Relaxed structures: CaMg2N2

A uniaxial stress strained CaMg2N2 along [0001]. Positive strain is tensile. The atoms and the rest of the lattice relaxed, so that the only stress is the imposed one.

CaMg2N2 (P-3m1), relaxed in BLYP (VASP):
{"group": "P-3m1", "cell": {"a": 3.571, "c": 6.155}, "sites": [["Ca", "1a", 0, 0, 0], ["Mg", "2d", "1/3", "2/3", 0.3593], ["N", "2d", "1/3", "2/3", 0.7321]]}

CaMg2N2 (P-3m1), -0.75% uniaxial strain along [0001], relaxed in r2SCAN (VASP):
{"group": "P-3m1", "cell": {"a": 3.535, "c": 6.012}, "sites": [["Ca", "1a", 0, 0, 0], ["Mg", "2d", "1/3", "2/3", 0.3603], ["N", "2d", "1/3", "2/3", 0.7323]]}

CaMg2N2 (P-3m1), -0.75% uniaxial strain along [0001], relaxed in PBEsol (Quantum ESPRESSO):
{"group": "P-3m1", "cell": {"a": 3.531, "c": 5.995}, "sites": [["Ca", "1a", 0, 0, 0], ["Mg", "2d", "1/3", "2/3", 0.3584], ["N", "2d", "1/3", "2/3", 0.7359]]}

CaMg2N2 (P-3m1), -0.75% uniaxial strain along [0001], relaxed in BLYP (VASP):
{"group": "P-3m1", "cell": {"a": 3.575, "c": 6.11}, "sites": [["Ca", "1a", 0, 0, 0], ["Mg", "2d", "1/3", "2/3", 0.3594], ["N", "2d", "1/3", "2/3", 0.7322]]}

CaMg2N2 (P-3m1), -1.5% uniaxial strain along [0001], relaxed in r2SCAN (VASP):
{"group": "P-3m1", "cell": {"a": 3.541, "c": 5.967}, "sites": [["Ca", "1a", 0, 0, 0], ["Mg", "2d", "1/3", "2/3", 0.3603], ["N", "2d", "1/3", "2/3", 0.7326]]}

CaMg2N2 (P-3m1), -1.5% uniaxial strain along [0001], relaxed in PBEsol (Quantum ESPRESSO):
{"group": "P-3m1", "cell": {"a": 3.537, "c": 5.949}, "sites": [["Ca", "1a", 0, 0, 0], ["Mg", "2d", "1/3", "2/3", 0.3584], ["N", "2d", "1/3", "2/3", 0.7361]]}

CaMg2N2 (P-3m1), -1.5% uniaxial strain along [0001], relaxed in BLYP (VASP):
{"group": "P-3m1", "cell": {"a": 3.581, "c": 6.063}, "sites": [["Ca", "1a", 0, 0, 0], ["Mg", "2d", "1/3", "2/3", 0.3596], ["N", "2d", "1/3", "2/3", 0.7324]]}

CaMg2N2 (P-3m1), -2.25% uniaxial strain along [0001], relaxed in r2SCAN (VASP):
{"group": "P-3m1", "cell": {"a": 3.546, "c": 5.922}, "sites": [["Ca", "1a", 0, 0, 0], ["Mg", "2d", "1/3", "2/3", 0.3602], ["N", "2d", "1/3", "2/3", 0.7329]]}

CaMg2N2 (P-3m1), -2.25% uniaxial strain along [0001], relaxed in PBEsol (Quantum ESPRESSO):
{"group": "P-3m1", "cell": {"a": 3.542, "c": 5.904}, "sites": [["Ca", "1a", 0, 0, 0], ["Mg", "2d", "1/3", "2/3", 0.3584], ["N", "2d", "1/3", "2/3", 0.7364]]}

CaMg2N2 (P-3m1), -2.25% uniaxial strain along [0001], relaxed in BLYP (VASP):
{"group": "P-3m1", "cell": {"a": 3.586, "c": 6.017}, "sites": [["Ca", "1a", 0, 0, 0], ["Mg", "2d", "1/3", "2/3", 0.3596], ["N", "2d", "1/3", "2/3", 0.7326]]}

CaMg2N2 (P-3m1), -2.25% uniaxial strain along [0001], other dimensions held, relaxed in r2SCAN (VASP):
{"group": "P-3m1", "cell": {"a": 3.53, "c": 5.922}, "sites": [["Ca", "1a", 0, 0, 0], ["Mg", "2d", "1/3", "2/3", 0.3601], ["N", "2d", "1/3", "2/3", 0.7331]]}

CaMg2N2 (P-3m1), -2.25% uniaxial strain along [0001], other dimensions held, relaxed in PBEsol (Quantum ESPRESSO):
{"group": "P-3m1", "cell": {"a": 3.526, "c": 5.904}, "sites": [["Ca", "1a", 0, 0, 0], ["Mg", "2d", "1/3", "2/3", 0.3583], ["N", "2d", "1/3", "2/3", 0.7366]]}

CaMg2N2 (P-3m1), -2.25% uniaxial strain along [0001], other dimensions held, relaxed in BLYP (VASP):
{"group": "P-3m1", "cell": {"a": 3.571, "c": 6.017}, "sites": [["Ca", "1a", 0, 0, 0], ["Mg", "2d", "1/3", "2/3", 0.3595], ["N", "2d", "1/3", "2/3", 0.7329]]}
